Computed properties of Mg2Y3Ag (P4/mmm)

The starting structure is a calculated one from the Alexandria database (agm003436469).

Method
Our DFT code relaxed the cell in r2SCAN, with our DFT code's soft PAW datasets, plane waves to 500 eV, Gaussian smearing of 0.1 eV. That geometry also served for the hybrid HSE06 (our DFT code). A copy was also relaxed with PBEsol (our DFT code) and the machine-learned potential PET-MAD-S 1.6.

Computing times, on virtual CPUs of a shared Intel Xeon server
Method | k-points | One run
r2SCAN (our DFT code) | 11×11×4 | 90 s on 1 CPU
r2SCAN (VASP) | 11×11×4 | not given
PBEsol (our DFT code) | 11×11×4 | 62 s on 1 CPU
r2SCAN+SOC (our DFT code) | 11×11×4 | 2.8 min on 2 CPUs
HSE06 (our DFT code) | 10×10×4 | 3.2 min on 8 CPUs
PET-MAD-S 1.6 | n/a | under 1 s on 1 CPU
One run is the wall time to compute the 6-atom cell from scratch, at fixed geometry with those k-points, plus any analysis of its bands, orbitals and charges, which differs between methods.

HSE06 tends to make a metal's bands too wide and its moments too large, so a GGA is often nearer to measurement. The density of states is a broadened average over interpolated bands, and can be 20% or more from the value at the Fermi level itself.

Structure
The crystal is tetragonal (P4/mmm). Its primitive cell in fractional coordinates:
a, b, c = 3.734, 3.734, 11.309 Å; α, β, γ = 90°, 90°, 90°
Mg 0.5 0.5 0.1692
Mg 0.5 0.5 0.8308
Y 0 0 0
Y 0 0 0.3451
Y 0 0 0.6549
Ag 0.5 0.5 0.5

Properties
Property | r2SCAN | HSE06 | PBEsol | PET-MAD-S 1.6
Formation energy (eV/atom) | −0.194 | n/a | −0.179 | −0.189
Volume per atom (Å³) | 26.27 | n/a | 25.19 | 26.32
Bulk modulus (GPa) | n/a | n/a | 51 | 47
Density of states at E_F (states/eV per atom) | 0.89 | 0.74 | 1.04 | n/a
Shear modulus (GPa) | n/a | n/a | 25 | 23
Debye temperature from elasticity (K) | n/a | n/a | 260 | 255
Highest phonon at Γ (cm⁻¹) | n/a | n/a | 230 | 230

It has no band gap in r2SCAN, and the states at the Fermi level are mainly Y d. It has none in HSE06 either.

Stability
At 0 K, PBEsol finds no imaginary vibration at the zone centre.